Monoclinic La4H11F from first principles

La4H11F was built from NpF3 (P63/mmc) by replacing Np by La, then replacing 91.7% of the F by H in an ordered pattern.

Method
We optimised the atoms and lattice with plane-wave HSE06 in our DFT code, keeping the symmetry. For comparison we relaxed it with r2SCAN (our DFT code).

Computing times, on virtual CPUs of a shared AMD EPYC server
Method | k-points | One run
HSE06 (our DFT code) | 6×6×6 | 2.1 min on 4 CPUs
r2SCAN (our DFT code) | 6×6×6 | 2.7 min on 1 CPU
DD-r2SCANH (VASP) | 3×3×3 | not given
HSE06+BSE (VASP) | 6×6×6 | not given
One run is the wall time to compute the 16-atom cell from scratch, at fixed geometry with those k-points, plus any analysis of its bands, orbitals and charges, which differs between methods. One run of DD-r2SCANH (VASP) leaves out the run for its permittivity. The time of a method with +BSE in its name includes its semilocal bands and screening, but not the run whose gap it borrows.

Structure
Monoclinic, Cm (No. 8), with a = 15.969 Å, b = 3.970 Å, c = 6.887 Å, β = 115.5°
H 2a (0.5518, 0, 0.209), 2a (0.0500, 0, 0.728), 2a (0.7065, 0, 0.377), 2a (0.2056, 0, 0.868), 2a (0.6173, 0, 0.617), 2a (0.1284, 0, 0.129), 2a (0.8664, 0, 0.865), 2a (0.3580, 0, 0.359), 2a (0.3008, 0, 0.638), 2a (0.7935, 0, 0.121), 2a (0.4535, 0, 0.785)
F 2a (0.9596, 0, 0.296)
La 2a (0.8761, 0, 0.543), 2a (0.3763, 0, 0.044), 2a (0.1285, 0, 0.461), 2a (0.6276, 0, 0.961)

Properties
Property | Method and value
Band gap (eV) | HSE06 gives 1.77, r2SCAN gives 1.47
Formation energy (eV/atom) | HSE06 gives −0.965, r2SCAN gives −0.990
Volume per atom (Å³) | HSE06 gives 12.32, r2SCAN gives 12.41

In HSE06 the gap is indirect. Local-orbital LDA in the program CP2K disagrees on the band gap, giving 0.34 eV. The hybrid DD-r2SCANH in the program VASP disagrees on the band gap, giving 2.34 eV.

Stability
At 0 K, the machine-learned potential PET-MAD-S 1.6 finds no imaginary vibration in a supercell of 64 atoms. Its HSE06 energy of mixing from LaF3 and LaH3 in the P63/mmc structure is +11 meV/atom.